Relaxed structures: Co2AgCu

In Co2AgCu, every Co atom was replaced by Al or In. Each began in the structure of Co2AgCu, and the atoms and the lattice relaxed within its symmetry.

Co2AgCu (P-6m2), spin-polarized, relaxed in PBE (Quantum ESPRESSO):
{"group": "P-6m2", "cell": {"a": 2.624, "c": 8.772}, "sites": [["Ag", "1e", "2/3", "1/3", 0], ["Co", "2h", "1/3", "2/3", 0.2668], ["Cu", "1b", 0, 0, 0.5]]}

Co2AgCu (P-6m2), spin-polarized, relaxed in r2SCAN (VASP):
{"group": "P-6m2", "cell": {"a": 2.597, "c": 8.838}, "sites": [["Ag", "1e", "2/3", "1/3", 0], ["Co", "2h", "1/3", "2/3", 0.2663], ["Cu", "1b", 0, 0, 0.5]]}

Co2AgCu (P-6m2), spin-polarized, relaxed in LDA (SIESTA):
{"group": "P-6m2", "cell": {"a": 2.553, "c": 8.434}, "sites": [["Ag", "1e", "2/3", "1/3", 0], ["Co", "2h", "1/3", "2/3", 0.2665], ["Cu", "1b", 0, 0, 0.5]]}

Al2AgCu (P-6m2), relaxed in PBE (Quantum ESPRESSO):
{"group": "P-6m2", "cell": {"a": 2.896, "c": 8.518}, "sites": [["Ag", "1e", "2/3", "1/3", 0], ["Al", "2h", "1/3", "2/3", 0.2679], ["Cu", "1b", 0, 0, 0.5]]}

Al2AgCu (P-6m2), relaxed in r2SCAN (VASP):
{"group": "P-6m2", "cell": {"a": 2.852, "c": 8.493}, "sites": [["Ag", "1e", "2/3", "1/3", 0], ["Al", "2h", "1/3", "2/3", 0.2679], ["Cu", "1b", 0, 0, 0.5]]}

Al2AgCu (P-6m2), relaxed in LDA (SIESTA):
{"group": "P-6m2", "cell": {"a": 2.811, "c": 8.354}, "sites": [["Ag", "1e", "2/3", "1/3", 0], ["Al", "2h", "1/3", "2/3", 0.2672], ["Cu", "1b", 0, 0, 0.5]]}

In2AgCu (P-6m2), unstable to distortion according to a learned potential, relaxed in PBE (Quantum ESPRESSO):
{"group": "P-6m2", "cell": {"a": 3.225, "c": 8.836}, "sites": [["Ag", "1e", "2/3", "1/3", 0], ["Cu", "1b", 0, 0, 0.5], ["In", "2h", "1/3", "2/3", 0.267]]}

In2AgCu (P-6m2), unstable to distortion according to a learned potential, relaxed in LDA (SIESTA):
{"group": "P-6m2", "cell": {"a": 3.098, "c": 8.628}, "sites": [["Ag", "1e", "2/3", "1/3", 0], ["Cu", "1b", 0, 0, 0.5], ["In", "2h", "1/3", "2/3", 0.2662]]}

Al2AgCu (P-6m2), held on the lattice of Co2AgCu, relaxed in PBEsol (VASP):
{"group": "P-6m2", "cell": {"a": 2.579, "c": 8.598}, "sites": [["Ag", "1e", "2/3", "1/3", 0], ["Al", "2h", "1/3", "2/3", 0.2655], ["Cu", "1b", 0, 0, 0.5]]}

Al2AgCu (P-6m2), held on the lattice of Co2AgCu, relaxed in PBE (Quantum ESPRESSO):
{"group": "P-6m2", "cell": {"a": 2.625, "c": 8.771}, "sites": [["Ag", "1e", "2/3", "1/3", 0], ["Al", "2h", "1/3", "2/3", 0.266], ["Cu", "1b", 0, 0, 0.5]]}

Al2AgCu (P-6m2), held on the lattice of Co2AgCu, relaxed in r2SCAN (VASP):
{"group": "P-6m2", "cell": {"a": 2.597, "c": 8.839}, "sites": [["Ag", "1e", "2/3", "1/3", 0], ["Al", "2h", "1/3", "2/3", 0.2667], ["Cu", "1b", 0, 0, 0.5]]}

Al2AgCu (P-6m2), held on the lattice of Co2AgCu, relaxed in LDA (SIESTA):
{"group": "P-6m2", "cell": {"a": 2.553, "c": 8.434}, "sites": [["Ag", "1e", "2/3", "1/3", 0], ["Al", "2h", "1/3", "2/3", 0.2655], ["Cu", "1b", 0, 0, 0.5]]}
